Relaxed structures: In2Ga3As5

One point defect at a time was put into In2Ga3As5: As vacancy (site 2 of 5); Cu interstitial. The perfect cell has 30 atoms. Its lattice was held, and the atoms relaxed.

In2Ga3As5 (Cm), relaxed in PBE (VASP):
{"group": "Cm", "cell": {"a": 7.264, "b": 4.194, "c": 17.318, "beta": 98.04}, "sites": [["As", "2a", 0.0549, 0.5, 0.6643], ["As", "2a", 0.1504, 0, 0.451], ["As", "2a", 0.2454, 0.5, 0.2364], ["As", "2a", 0.3485, 0, 0.0457], ["As", "2a", 0.4515, 0.5, 0.8546], ["Ga", "2a", 0.1031, 0.5, 0.8093], ["Ga", "2a", 0.3969, 0, 0.1909], ["Ga", "2a", 0.5, 0.5, 0], ["In", "2a", 0.202, 0, 0.6059], ["In", "2a", 0.2973, 0.5, 0.3919]]}

A neutral As vacancy (site 2 of 5) in In2Ga3As5 (Cm), 30-atom cell, relaxed in PBE (VASP):
29
Lattice="-6.2911 -3.6321 0 6.2911 -3.6321 0 -2.097 1.2107 17.1474" pbc="T T T"
Ga -2.093 -3.627 0.025
Ga 2.1 -3.634 0.036
Ga -0.003 -0.006 0.025
As -2.087 -3.667 2.556
As -6.256 -3.624 2.556
As 2.074 -3.619 2.575
Ga -2.089 -1.216 3.008
Ga 0 -4.856 3.437
Ga -4.183 -4.837 3.437
As -0.05 -4.882 5.904
As -4.186 -4.78 5.904
In -0.355 -2.217 6.648
In 4.108 -2.868 6.668
In -3.851 -2.123 6.668
As 0.021 -2.433 9.346
As -4.19 -2.417 9.358
As 4.193 -2.427 9.358
In -2.084 -3.606 10.361
In 2.125 -3.649 10.398
In -0.016 -0.024 10.361
As -6.278 -3.631 13.069
As -2.092 -3.644 13.069
As 2.099 -3.633 13.094
Ga -4.189 -4.842 13.864
Ga 0.002 -4.848 13.864
Ga -2.085 -1.218 13.852
As -4.192 -4.841 16.387
As -0.001 -4.845 16.387
As -2.094 -1.213 16.374

A neutral Cu interstitial in In2Ga3As5 (Cm), 30-atom cell, relaxed in PBE (VASP):
31
Lattice="-6.2911 -3.6321 0 6.2911 -3.6321 0 -2.097 1.2107 17.1474" pbc="T T T"
As -2.107 -3.638 2.439
As 2.097 -3.62 2.44
As 0.013 -0.007 2.437
Ga 0 -4.844 3.183
Ga -2.096 -1.21 3.182
Ga 2.098 -1.211 3.218
As -0.001 -4.846 5.668
As -2.095 -1.21 5.668
As 2.092 -1.209 5.698
In -4.191 -2.413 6.663
In -0.006 -2.43 6.665
In 4.194 -2.422 6.663
As -4.177 -2.409 9.324
As -0.002 -2.442 9.325
As 4.184 -2.415 9.325
In -2.099 -3.634 10.338
In 2.099 -3.63 10.338
In 0.005 -0.002 10.259
As -2.099 -3.635 13.01
As 2.097 -3.633 13.009
As 0.002 -0.004 12.977
Ga -0.001 -4.827 13.766
Ga -2.112 -1.221 13.765
Ga 2.111 -1.222 13.774
Cu -6.29 -3.629 15.576
As -4.17 -4.856 16.293
As -0.001 -4.812 16.285
As -2.122 -1.222 16.284
Ga -8.339 -2.448 17.102
Ga -4.244 -2.445 17.103
Ga -0.003 -2.363 17.104
